Relaxed structures: Th3Pt4

One point defect at a time was put into Th3Pt4: Pt vacancy (site 2 of 3); Pt vacancy (site 3 of 3). The perfect cell has 28 atoms. Its lattice was held, and the atoms relaxed.

Th3Pt4 (R-3), relaxed in PBEsol:
{"group": "R-3", "cell": {"a": 13.639, "c": 5.74}, "sites": [["Pt", "3a", 0, 0, 0], ["Pt", "3b", 0, 0, 0.5], ["Pt", "18f", 0.0562, 0.6099, 0.3854], ["Th", "18f", 0.0415, 0.8317, 0.239]]}

Th3Pt4 (R-3), relaxed in r2SCAN+D3(BJ):
{"group": "R-3", "cell": {"a": 13.72, "c": 5.765}, "sites": [["Pt", "3a", 0, 0, 0], ["Pt", "3b", 0, 0, 0.5], ["Pt", "18f", 0.0564, 0.61, 0.384], ["Th", "18f", 0.0406, 0.831, 0.2385]]}

A neutral Pt vacancy (site 2 of 3) in Th3Pt4 (R-3), 28-atom cell, relaxed in r2SCAN:
{"group": "R-3", "cell": {"a": 13.804, "c": 11.569}, "sites": [["Pt", "3a", 0, 0, 0], ["Pt", "6c", 0, 0, 0.2959], ["Pt", "18f", 0.0541, 0.2686, 0.3876], ["Pt", "18f", 0.0554, 0.2763, 0.8924], ["Th", "18f", 0.036, 0.1964, 0.1369], ["Th", "18f", 0.0431, 0.2206, 0.6281]]}

A neutral Pt vacancy (site 2 of 3) in Th3Pt4 (R-3), 28-atom cell, relaxed in PBEsol:
{"group": "R-3", "cell": {"a": 13.639, "c": 11.48}, "sites": [["Pt", "3a", 0, 0, 0], ["Pt", "6c", 0, 0, 0.2909], ["Pt", "18f", 0.0548, 0.2699, 0.3878], ["Pt", "18f", 0.0559, 0.2771, 0.8919], ["Th", "18f", 0.038, 0.1983, 0.136], ["Th", "18f", 0.0443, 0.2199, 0.6283]]}

A neutral Pt vacancy (site 2 of 3) in Th3Pt4 (R-3), 28-atom cell, relaxed in r2SCAN+D3(BJ):
{"group": "R-3", "cell": {"a": 13.72, "c": 11.529}, "sites": [["Pt", "3a", 0, 0, 0], ["Pt", "6c", 0, 0, 0.296], ["Pt", "18f", 0.0543, 0.269, 0.3879], ["Pt", "18f", 0.0555, 0.2762, 0.8924], ["Th", "18f", 0.0367, 0.1969, 0.137], ["Th", "18f", 0.0437, 0.2204, 0.6279]]}

A neutral Pt vacancy (site 3 of 3) in Th3Pt4 (R-3), 28-atom cell, relaxed in r2SCAN:
27
Lattice="0 -7.9695 -3.8562 6.9018 -3.9847 3.8562 -6.9018 -3.9847 3.8562" pbc="T T T"
Pt 0.118 -8.007 -0.949
Pt 2.379 -10.525 0.268
Pt -3.493 -8.753 0.292
Pt 1.196 -4.741 0.257
Th -1.691 -5.96 0.538
Th -1.094 -10.524 0.626
Th 2.685 -7.442 0.556
Th -6.073 -9.435 1.33
Th 4.329 -12.415 1.395
Th 1.692 -2.119 1.376
Pt 4.621 -9.3 1.674
Pt -1.102 -3.377 1.67
Pt 0.041 -7.99 1.865
Pt 1.078 -12.528 2.186
Pt -4.62 -6.632 2.164
Pt 3.471 -4.654 2.242
Th -4.289 -3.49 2.442
Th -1.675 -13.967 2.502
Th 6.005 -6.494 2.489
Th 1.731 -9.959 3.271
Th -2.587 -8.354 3.314
Th 0.874 -5.459 3.322
Pt -1.259 -11.222 3.532
Pt 3.439 -7.268 3.552
Pt -2.428 -5.273 3.687
Pt -6.808 -4.008 3.877
Pt 0.024 -7.987 4.811

A neutral Pt vacancy (site 3 of 3) in Th3Pt4 (R-3), 28-atom cell, relaxed in PBEsol:
27
Lattice="0 -7.8743 -3.8267 6.8193 -3.9371 3.8267 -6.8193 -3.9371 3.8267" pbc="T T T"
Pt 0.106 -7.934 -0.941
Pt 2.296 -10.4 0.286
Pt -3.454 -8.615 0.31
Pt 1.15 -4.66 0.262
Th 2.657 -7.325 0.516
Th -1.672 -5.913 0.532
Th -1.071 -10.395 0.626
Th -6.021 -9.334 1.331
Th 4.28 -12.269 1.38
Th 1.699 -2.077 1.367
Pt 4.541 -9.195 1.644
Pt -1.112 -3.31 1.644
Pt 0.069 -7.912 1.859
Pt 1.073 -12.404 2.186
Pt -4.571 -6.534 2.186
Pt 3.412 -4.593 2.22
Th -4.231 -3.409 2.416
Th -1.654 -13.822 2.478
Th 5.942 -6.429 2.469
Th 1.742 -9.85 3.256
Th -2.533 -8.252 3.297
Th 0.831 -5.39 3.293
Pt -1.207 -11.098 3.508
Pt 3.379 -7.186 3.497
Pt -2.373 -5.211 3.632
Pt -6.72 -3.976 3.841
Pt 0.048 -7.908 4.777

A neutral Pt vacancy (site 3 of 3) in Th3Pt4 (R-3), 28-atom cell, relaxed in r2SCAN+D3(BJ):
27
Lattice="0 -7.9214 -3.8431 6.8601 -3.9607 3.8431 -6.8601 -3.9607 3.8431" pbc="T T T"
Pt 0.116 -7.966 -0.946
Pt 2.343 -10.461 0.27
Pt -3.469 -8.692 0.302
Pt 1.179 -4.706 0.256
Th 2.672 -7.388 0.538
Th -1.688 -5.93 0.539
Th -1.086 -10.463 0.63
Th -6.04 -9.386 1.329
Th 4.304 -12.344 1.39
Th 1.692 -2.098 1.369
Pt 4.587 -9.25 1.665
Pt -1.103 -3.345 1.66
Pt 0.048 -7.943 1.86
Pt 1.078 -12.464 2.183
Pt -4.594 -6.583 2.165
Pt 3.45 -4.624 2.232
Th -4.259 -3.453 2.434
Th -1.667 -13.889 2.495
Th 5.972 -6.463 2.481
Th 1.73 -9.9 3.26
Th -2.565 -8.305 3.303
Th 0.859 -5.422 3.307
Pt -1.241 -11.156 3.522
Pt 3.41 -7.228 3.532
Pt -2.406 -5.237 3.673
Pt -6.765 -3.992 3.858
Pt 0.031 -7.943 4.795
